Relaxed structures: In3Al2As3Sb2

In In3Al2As3Sb2, every As atom was replaced by N or P. Each began in the structure of In3Al2As3Sb2, and the atoms and the lattice relaxed within its symmetry.

In3Al2As3Sb2 (R3m), relaxed in HISS:
{"group": "R3m", "cell": {"a": 4.303, "c": 52.847}, "sites": [["Al", "3a", 0, 0, 0.3498], ["Al", "3a", 0, 0, 0.949], ["As", "3a", 0, 0, 0.2027], ["As", "3a", 0, 0, 0.3961], ["As", "3a", 0, 0, 0.6025], ["In", "3a", 0, 0, 0.1533], ["In", "3a", 0, 0, 0.5525], ["In", "3a", 0, 0, 0.746], ["Sb", "3a", 0, 0, 0.7989], ["Sb", "3a", 0, 0, 0.9993]]}

In3Al2N3Sb2 (R3m), unstable to distortion according to a learned potential, relaxed in PBEsol (doubtful: two programs disagree under PBEsol):
{"group": "R3m", "cell": {"a": 3.389, "c": 57.415}, "sites": [["Al", "3a", 0, 0, 0.0593], ["Al", "3a", 0, 0, 0.644], ["In", "3a", 0, 0, 0.2627], ["In", "3a", 0, 0, 0.4393], ["In", "3a", 0, 0, 0.8251], ["N", "3a", 0, 0, 0.3984], ["N", "3a", 0, 0, 0.6127], ["N", "3a", 0, 0, 0.7852], ["Sb", "3a", 0, 0, 0.0097], ["Sb", "3a", 0, 0, 0.2137]]}

In3Al2N3Sb2 (R3m), unstable to distortion according to a learned potential, relaxed in HSE06:
{"group": "R3m", "cell": {"a": 3.441, "c": 57.078}, "sites": [["Al", "3a", 0, 0, 0.3537], ["Al", "3a", 0, 0, 0.9426], ["In", "3a", 0, 0, 0.1767], ["In", "3a", 0, 0, 0.5621], ["In", "3a", 0, 0, 0.7347], ["N", "3a", 0, 0, 0.2172], ["N", "3a", 0, 0, 0.3851], ["N", "3a", 0, 0, 0.6029], ["Sb", "3a", 0, 0, 0.7836], ["Sb", "3a", 0, 0, 0.9914]]}

In3Al2N3Sb2 (R3m), unstable to distortion according to a learned potential, relaxed in HISS:
{"group": "R3m", "cell": {"a": 3.424, "c": 56.916}, "sites": [["Al", "3a", 0, 0, 0.0573], ["Al", "3a", 0, 0, 0.6464], ["In", "3a", 0, 0, 0.2657], ["In", "3a", 0, 0, 0.4377], ["In", "3a", 0, 0, 0.8228], ["N", "3a", 0, 0, 0.3972], ["N", "3a", 0, 0, 0.6151], ["N", "3a", 0, 0, 0.7823], ["Sb", "3a", 0, 0, 0.0086], ["Sb", "3a", 0, 0, 0.2169]]}

In3Al2P3Sb2 (R3m), relaxed in HSE06:
{"group": "R3m", "cell": {"a": 4.234, "c": 52.176}, "sites": [["Al", "3a", 0, 0, 0.3505], ["Al", "3a", 0, 0, 0.9478], ["In", "3a", 0, 0, 0.1549], ["In", "3a", 0, 0, 0.5527], ["In", "3a", 0, 0, 0.7449], ["P", "3a", 0, 0, 0.2036], ["P", "3a", 0, 0, 0.3958], ["P", "3a", 0, 0, 0.6021], ["Sb", "3a", 0, 0, 0.7988], ["Sb", "3a", 0, 0, 0.9988]]}

In3Al2P3Sb2 (R3m), relaxed in HISS:
{"group": "R3m", "cell": {"a": 4.212, "c": 51.889}, "sites": [["Al", "3a", 0, 0, 0.0523], ["Al", "3a", 0, 0, 0.6494], ["In", "3a", 0, 0, 0.2549], ["In", "3a", 0, 0, 0.4474], ["In", "3a", 0, 0, 0.8451], ["P", "3a", 0, 0, 0.3981], ["P", "3a", 0, 0, 0.604], ["P", "3a", 0, 0, 0.7965], ["Sb", "3a", 0, 0, 0.0012], ["Sb", "3a", 0, 0, 0.2011]]}

In3Al2P3Sb2 (R3m), held on the lattice of In3Al2As3Sb2, relaxed in r2SCAN:
{"group": "R3m", "cell": {"a": 4.33, "c": 53.216}, "sites": [["Al", "3a", 0, 0, 0.3506], ["Al", "3a", 0, 0, 0.948], ["In", "3a", 0, 0, 0.1548], ["In", "3a", 0, 0, 0.5526], ["In", "3a", 0, 0, 0.7448], ["P", "3a", 0, 0, 0.2035], ["P", "3a", 0, 0, 0.3957], ["P", "3a", 0, 0, 0.6019], ["Sb", "3a", 0, 0, 0.799], ["Sb", "3a", 0, 0, 0.9991]]}

In3Al2P3Sb2 (R3m), held on the lattice of In3Al2As3Sb2, relaxed in PBEsol:
{"group": "R3m", "cell": {"a": 4.316, "c": 53.002}, "sites": [["Al", "3a", 0, 0, 0.0523], ["Al", "3a", 0, 0, 0.6495], ["In", "3a", 0, 0, 0.2553], ["In", "3a", 0, 0, 0.4473], ["In", "3a", 0, 0, 0.845], ["P", "3a", 0, 0, 0.398], ["P", "3a", 0, 0, 0.6042], ["P", "3a", 0, 0, 0.7964], ["Sb", "3a", 0, 0, 0.001], ["Sb", "3a", 0, 0, 0.201]]}

In3Al2P3Sb2 (R3m), held on the lattice of In3Al2As3Sb2, relaxed in HSE06:
{"group": "R3m", "cell": {"a": 4.328, "c": 53.161}, "sites": [["Al", "3a", 0, 0, 0.3506], ["Al", "3a", 0, 0, 0.948], ["In", "3a", 0, 0, 0.1547], ["In", "3a", 0, 0, 0.5526], ["In", "3a", 0, 0, 0.7449], ["P", "3a", 0, 0, 0.2034], ["P", "3a", 0, 0, 0.3958], ["P", "3a", 0, 0, 0.6019], ["Sb", "3a", 0, 0, 0.7991], ["Sb", "3a", 0, 0, 0.9991]]}

In3Al2P3Sb2 (R3m), held on the lattice of In3Al2As3Sb2, relaxed in HISS:
{"group": "R3m", "cell": {"a": 4.303, "c": 52.851}, "sites": [["Al", "3a", 0, 0, 0.0521], ["Al", "3a", 0, 0, 0.6493], ["In", "3a", 0, 0, 0.2549], ["In", "3a", 0, 0, 0.4476], ["In", "3a", 0, 0, 0.8454], ["P", "3a", 0, 0, 0.3984], ["P", "3a", 0, 0, 0.604], ["P", "3a", 0, 0, 0.7967], ["Sb", "3a", 0, 0, 0.0009], ["Sb", "3a", 0, 0, 0.2008]]}
